Relaxed structures: CoNi3Si8

One point defect at a time was put into CoNi3Si8: Ni vacancy (site 1 of 2); Co-on-Ni antisite (site 2 of 2); Ni interstitial. The perfect cell has 24 atoms. Its lattice was held, and the atoms relaxed.

CoNi3Si8 (Pmmm), relaxed in r2SCAN (VASP):
{"group": "Pmmm", "cell": {"a": 3.79, "b": 5.315, "c": 7.585}, "sites": [["Co", "1f", 0.5, 0.5, 0], ["Ni", "1h", 0.5, 0.5, 0.5], ["Ni", "2q", 0, 0, 0.252], ["Si", "2m", 0, 0.2522, 0], ["Si", "2n", 0, 0.2507, 0.5], ["Si", "4v", 0.5, 0.2523, 0.2467]]}

A neutral Ni vacancy (site 1 of 2) in CoNi3Si8 (Pmmm), 24-atom cell, relaxed in r2SCAN (VASP):
{"group": "Fmm2", "cell": {"a": 7.581, "b": 10.629, "c": 15.17}, "sites": [["Co", "8b", 0.25, 0.25, 0.0027], ["Ni", "4a", 0, 0, 0.1262], ["Ni", "4a", 0, 0, 0.3773], ["Ni", "4a", 0, 0, 0.8684], ["Ni", "8b", 0.25, 0.25, 0.2493], ["Si", "8c", 0, 0.1214, 0.7412], ["Si", "8c", 0, 0.1224, 0.5048], ["Si", "8c", 0, 0.1255, 0.9992], ["Si", "8c", 0, 0.1256, 0.2513], ["Si", "16e", 0.2392, 0.1188, 0.6242], ["Si", "16e", 0.2499, 0.1272, 0.3771]]}

A neutral Ni vacancy (site 1 of 2) in CoNi3Si8 (Pmmm), 24-atom cell, relaxed in PBEsol (VASP):
{"group": "Fmm2", "cell": {"a": 7.59, "b": 10.647, "c": 15.184}, "sites": [["Co", "8b", 0.25, 0.25, 0.0027], ["Ni", "4a", 0, 0, 0.1261], ["Ni", "4a", 0, 0, 0.3776], ["Ni", "4a", 0, 0, 0.8683], ["Ni", "8b", 0.25, 0.25, 0.2493], ["Si", "8c", 0, 0.1212, 0.741], ["Si", "8c", 0, 0.1224, 0.5052], ["Si", "8c", 0, 0.1256, 0.2513], ["Si", "8c", 0, 0.1257, 0.9992], ["Si", "16e", 0.2389, 0.1186, 0.624], ["Si", "16e", 0.25, 0.1271, 0.3771]]}

A neutral Co-on-Ni antisite (site 2 of 2) in CoNi3Si8 (Pmmm), 24-atom cell, relaxed in r2SCAN (VASP):
{"group": "Fmmm", "cell": {"a": 7.581, "b": 10.629, "c": 15.17}, "sites": [["Co", "4a", 0, 0, 0], ["Co", "8i", 0, 0, 0.2511], ["Ni", "4b", 0, 0, 0.5], ["Ni", "16j", 0.25, 0.25, 0.1245], ["Si", "16k", 0.25, 0.1231, 0.25], ["Si", "16m", 0, 0.1226, 0.1258], ["Si", "16m", 0, 0.1247, 0.3741], ["Si", "16o", 0.2474, 0.1235, 0]]}

A neutral Co-on-Ni antisite (site 2 of 2) in CoNi3Si8 (Pmmm), 24-atom cell, relaxed in PBEsol (VASP):
{"group": "Fmmm", "cell": {"a": 7.59, "b": 10.647, "c": 15.184}, "sites": [["Co", "4a", 0, 0, 0], ["Co", "8i", 0, 0, 0.2511], ["Ni", "4b", 0, 0, 0.5], ["Ni", "16j", 0.25, 0.25, 0.1245], ["Si", "16k", 0.25, 0.1231, 0.25], ["Si", "16m", 0, 0.1226, 0.1258], ["Si", "16m", 0, 0.1247, 0.3741], ["Si", "16o", 0.2474, 0.1236, 0]]}

A neutral Ni interstitial in CoNi3Si8 (Pmmm), 24-atom cell, relaxed in r2SCAN (VASP):
{"group": "Fmmm", "cell": {"a": 7.581, "b": 10.629, "c": 15.17}, "sites": [["Co", "8c", 0, 0.25, 0.25], ["Ni", "4b", 0, 0, 0.5], ["Ni", "8h", 0, 0.2442, 0.5], ["Ni", "16n", 0.2442, 0, 0.1247], ["Si", "16k", 0.25, 0.1258, 0.25], ["Si", "16m", 0, 0.126, 0.3692], ["Si", "16m", 0, 0.1283, 0.126], ["Si", "16o", 0.2383, 0.1285, 0]]}

A neutral Ni interstitial in CoNi3Si8 (Pmmm), 24-atom cell, relaxed in PBEsol (VASP):
{"group": "Fmmm", "cell": {"a": 7.59, "b": 10.647, "c": 15.184}, "sites": [["Co", "8c", 0, 0.25, 0.25], ["Ni", "4b", 0, 0, 0.5], ["Ni", "8h", 0, 0.2429, 0.5], ["Ni", "16n", 0.2441, 0, 0.1246], ["Si", "16k", 0.25, 0.1259, 0.25], ["Si", "16m", 0, 0.1259, 0.369], ["Si", "16m", 0, 0.1285, 0.126], ["Si", "16o", 0.2375, 0.1289, 0]]}
